Relaxed structures: Bi2Te3

Biaxial strain was applied to Bi2Te3 in the (0001) plane. Positive strain is tensile. The atoms and the rest of the lattice relaxed, so that the only stress is the imposed one.

Bi2Te3 (R-3m), -2% biaxial strain in the (0001) plane, relaxed in PBE+D3(BJ) (VASP):
{"group": "R-3m", "cell": {"a": 4.3, "c": 30.927}, "sites": [["Bi", "6c", 0, 0, 0.4], ["Te", "3a", 0, 0, 0], ["Te", "6c", 0, 0, 0.2092]]}

Bi2Te3 (R-3m), -1% biaxial strain in the (0001) plane, relaxed in PBE+D3(BJ) (VASP):
{"group": "R-3m", "cell": {"a": 4.344, "c": 30.579}, "sites": [["Bi", "6c", 0, 0, 0.4001], ["Te", "3a", 0, 0, 0], ["Te", "6c", 0, 0, 0.2091]]}

Bi2Te3 (R-3m), +1% biaxial strain in the (0001) plane, relaxed in PBE+D3(BJ) (VASP):
{"group": "R-3m", "cell": {"a": 4.431, "c": 29.93}, "sites": [["Bi", "6c", 0, 0, 0.4003], ["Te", "3a", 0, 0, 0], ["Te", "6c", 0, 0, 0.2092]]}

Bi2Te3 (R-3m), +2% biaxial strain in the (0001) plane, relaxed in PBE+D3(BJ) (VASP):
{"group": "R-3m", "cell": {"a": 4.475, "c": 29.599}, "sites": [["Bi", "6c", 0, 0, 0.4004], ["Te", "3a", 0, 0, 0], ["Te", "6c", 0, 0, 0.2092]]}

Bi2Te3 (R-3m), +2% biaxial strain in the (0001) plane, other dimensions held, relaxed in PBE+D3(BJ) (VASP):
{"group": "R-3m", "cell": {"a": 4.475, "c": 30.259}, "sites": [["Bi", "6c", 0, 0, 0.3998], ["Te", "3a", 0, 0, 0], ["Te", "6c", 0, 0, 0.2107]]}
